Relaxed structures from a DFT study of InAs (F-43m) with C on 1.56% of the As sites (2.8×10²⁰ cm⁻³); periodic array of neutral dopants, at the undoped r2SCAN+rVV10 lattice

They can include metastable forms, forms that only their symmetry keeps from distorting, and reference structures, such as a clean host or a free molecule. Many lattices were held, and may come from another functional.

A doped cell (63 As, 1 C and 64 In atoms), relaxed in r2SCAN on the undoped crystal's lattice:
128
Lattice="0 12.1647 12.1647 12.1647 0 12.1647 12.1647 12.1647 0" pbc="T T T"
In 6.081 6.081 -0.001
In 9.125 9.125 -0.001
As 1.521 1.521 1.501
As 4.558 4.558 1.517
As 7.603 7.603 1.521
As 10.648 10.648 1.517
In 3.035 0.007 3.033
In 0.007 3.035 3.033
In 9.125 6.081 3.042
In 6.081 9.125 3.042
As 4.563 1.518 4.561
As 1.518 4.563 4.561
As 7.606 4.558 4.565
As 4.558 7.606 4.565
As 10.648 7.6 4.565
As 7.6 10.648 4.565
As 13.687 10.643 4.561
As 10.643 13.687 4.561
In 6.09 0.007 6.089
In 3.043 3.043 6.08
In 0.007 6.09 6.089
In 6.087 6.087 6.086
In 9.118 9.118 6.086
In 15.199 9.115 6.089
In 12.162 12.162 6.08
In 9.115 15.199 6.089
As 7.623 1.521 7.603
As 10.711 4.494 7.631
As 4.563 4.563 7.605
As 1.521 7.623 7.603
As 7.603 7.603 7.622
As 13.685 7.583 7.603
As 10.643 10.643 7.605
As 16.728 10.643 7.601
As 4.494 10.711 7.631
As 7.583 13.685 7.603
As 13.685 13.685 7.603
As 10.643 16.728 7.601
In 6.09 3.035 9.117
In 9.159 6.047 9.112
In 3.035 6.09 9.117
In 12.171 9.115 9.117
In 6.047 9.159 9.112
In 9.115 12.171 9.117
In 15.208 12.162 9.126
In 12.162 15.208 9.126
As 10.711 1.549 10.577
As 13.657 4.494 10.577
As 7.607 4.559 10.641
As 4.559 7.607 10.641
As 10.647 7.599 10.641
As 16.723 7.6 10.641
As 7.599 10.647 10.641
As 13.683 10.643 10.645
As 19.771 10.648 10.641
As 1.549 10.711 10.577
As 4.494 13.657 10.577
As 10.643 13.683 10.645
As 16.728 13.687 10.645
As 7.6 16.723 10.641
As 13.687 16.728 10.645
As 10.648 19.771 10.641
In 9.159 3.029 12.129
In 12.177 6.047 12.129
In 3.029 9.159 12.129
In 6.047 12.177 12.129
In 6.081 6.081 12.163
In 9.125 9.125 12.163
In 15.202 9.118 12.17
In 12.171 12.171 12.173
In 18.252 12.168 12.17
In 9.118 15.202 12.17
In 15.199 15.199 12.173
In 12.168 18.252 12.17
As 10.647 4.559 13.681
As 7.603 7.603 13.685
As 13.666 7.603 13.685
As 4.559 10.647 13.681
As 10.647 10.647 13.689
As 16.723 10.648 13.689
As 7.603 13.666 13.685
As 13.685 13.685 13.705
As 19.768 13.704 13.685
As 10.648 16.723 13.689
As 16.724 16.724 13.689
As 13.704 19.768 13.685
In 9.125 6.081 15.207
In 15.202 6.087 15.201
In 6.081 9.125 15.207
In 12.177 9.159 15.241
In 9.159 12.177 15.241
In 15.212 12.159 15.237
In 21.283 12.168 15.201
In 6.087 15.202 15.201
In 12.159 15.212 15.237
In 18.212 15.194 15.241
In 15.194 18.212 15.241
In 12.168 21.283 15.201
As 10.647 7.607 16.729
As 7.607 10.647 16.729
As 19.764 16.724 16.729
As 16.724 19.764 16.729
As 13.657 10.711 16.794
As 10.711 13.657 16.794
As 16.659 13.713 16.794
As 13.713 16.659 16.794
In 15.212 9.155 18.241
In 18.215 12.159 18.241
In 9.155 15.212 18.241
In 12.159 18.215 18.241
In 9.159 9.159 18.259
In 18.212 18.212 18.259
In 12.396 12.396 18.478
In 14.974 14.974 18.478
As 10.711 10.711 19.74
As 16.659 16.659 19.74
As 19.768 19.768 19.749
C 13.685 13.685 19.768
In 14.974 12.396 21.057
In 12.396 14.974 21.057
In 12.159 9.155 21.294
In 9.155 12.159 21.294
In 18.215 15.212 21.294
In 15.212 18.215 21.294
In 21.283 18.252 21.285
In 18.252 21.283 21.285
In 12.159 12.159 24.298
In 15.212 15.212 24.298
